Orthorhombic NbTi3Si4 from first principles

NbTi3Si4 was derived from WTi3Si4 (Pmm2; itself made from TiSi by substitution) by replacing W by Nb.

r2SCAN: meta-GGA DFT (our DFT code), gave the structure
HSE06: hybrid DFT (our DFT code), at the r2SCAN geometry
PBEsol: plane-wave DFT (our DFT code), relaxed for itself
PET-OMat-S: machine-learned potential, relaxed for itself

Computing times, on virtual CPUs of a shared AMD EPYC server
Method | k-points | One run
r2SCAN (our DFT code) | 14×5×8 | 3.4 min on 1 CPU
r2SCAN (VASP) | 14×5×8 | not given
PBEsol (our DFT code) | 14×5×8 | 89 s on 1 CPU
HSE06 (our DFT code) | 11×4×7 | 4.5 min on 6 CPUs
HSEsol (our DFT code) | 11×4×7 | 4.2 min on 6 CPUs
PET-OMat-S | n/a | under 1 s on 1 CPU
One run is the wall time to compute the 8-atom cell from scratch, at fixed geometry with those k-points, plus any analysis of its bands, orbitals and charges, which differs between methods.

HSE06 tends to make a metal's bands too wide and its moments too large, so a GGA is often nearer to measurement. The density of states is a broadened average over interpolated bands, and can be 20% or more from the value at the Fermi level itself.

The crystal is orthorhombic (Pmm2). Its primitive cell in extended XYZ format, in Å:
8
Lattice="2.8924 0 0 0 8.3798 0 0 0 4.9866" pbc="T T T"
Si 0 6.268 3.186
Si 0 2.111 3.186
Si 1.446 2.111 0.639
Si 1.446 6.269 0.639
Ti 0 4.19 4.831
Ti 1.446 4.19 2.329
Ti 0 0 4.833
Nb 1.446 0 2.328

Formation energy (eV/atom): r2SCAN gives −0.437, PBEsol gives −0.532, PET-OMat-S gives −0.458
Volume per atom (Å³): r2SCAN gives 15.11, PBEsol gives 14.85, PET-OMat-S gives 15.29
Bulk modulus (GPa): PBEsol gives 155, PET-OMat-S gives 141
Density of states at E_F (states/eV per atom): r2SCAN gives 0.44, HSE06 gives 0.36, PBEsol gives 0.49
Shear modulus (GPa): PBEsol gives 88, PET-OMat-S gives 67
Debye temperature from elasticity (K): PBEsol gives 573, PET-OMat-S gives 503
Highest phonon at Γ (cm⁻¹): PBEsol gives 422, PET-OMat-S gives 406

It has no band gap in r2SCAN, and the states at the Fermi level are mainly Ti d. It has none in HSE06 or HSEsol either.

At 0 K, PET-OMat-S finds no imaginary vibration in a supercell of 64 atoms.